Relaxed structures: FeCo2PdNi4

In FeCo2PdNi4, a fraction x of the Fe atoms was replaced by Mn. Every composition used one cell of 16 atoms with 2 of these sites, and the atoms and the lattice relaxed.

FeCo2PdNi4 (Pmmm), spin-polarized, relaxed in PBEsol (VASP):
{"group": "Pmmm", "cell": {"a": 3.524, "b": 3.589, "c": 7.004}, "sites": [["Co", "2s", 0.5, 0, 0.2396], ["Fe", "1a", 0, 0, 0], ["Ni", "1c", 0, 0, 0.5], ["Ni", "1f", 0.5, 0.5, 0], ["Ni", "2r", 0, 0.5, 0.2405], ["Pd", "1h", 0.5, 0.5, 0.5]]}
